Relaxed structures: Na3In

One point defect at a time was put into Na3In: In vacancy; N interstitial. The perfect cell has 32 atoms. Its lattice was held, and the atoms relaxed.

Na3In (I4/mmm), relaxed in PBEsol (VASP):
{"group": "I4/mmm", "cell": {"a": 4.835, "c": 9.829}, "sites": [["In", "2a", 0, 0, 0], ["Na", "2b", 0, 0, 0.5], ["Na", "4d", 0, 0.5, 0.25]]}

A neutral In vacancy in Na3In (I4/mmm), 32-atom cell, relaxed in PBEsol (VASP):
{"group": "P4/mmm", "cell": {"a": 9.669, "c": 9.829}, "sites": [["In", "1c", 0.5, 0.5, 0], ["In", "2f", 0, 0.5, 0], ["In", "4k", 0.249, 0.249, 0.5], ["Na", "1b", 0, 0, 0.5], ["Na", "1d", 0.5, 0.5, 0.5], ["Na", "2e", 0, 0.5, 0.5], ["Na", "4j", 0.2518, 0.2518, 0], ["Na", "8s", 0, 0.2585, 0.2537], ["Na", "8t", 0.2514, 0.5, 0.2497]]}

A neutral N interstitial in Na3In (I4/mmm), 32-atom cell, relaxed in PBEsol (VASP):
{"group": "P4mm", "cell": {"a": 9.669, "c": 9.829}, "sites": [["In", "1a", 0, 0, 0.9972], ["In", "1b", 0.5, 0.5, 0.9917], ["In", "2c", 0, 0.5, 0.9981], ["In", "4d", 0.2548, 0.2548, 0.4949], ["N", "1a", 0, 0, 0.7876], ["Na", "1a", 0, 0, 0.5384], ["Na", "1b", 0.5, 0.5, 0.4971], ["Na", "2c", 0, 0.5, 0.4998], ["Na", "4d", 0.2511, 0.2511, 0.9979], ["Na", "4e", 0, 0.242, 0.7494], ["Na", "4e", 0, 0.2481, 0.2518], ["Na", "4f", 0.2481, 0.5, 0.7466], ["Na", "4f", 0.2498, 0.5, 0.2451]]}
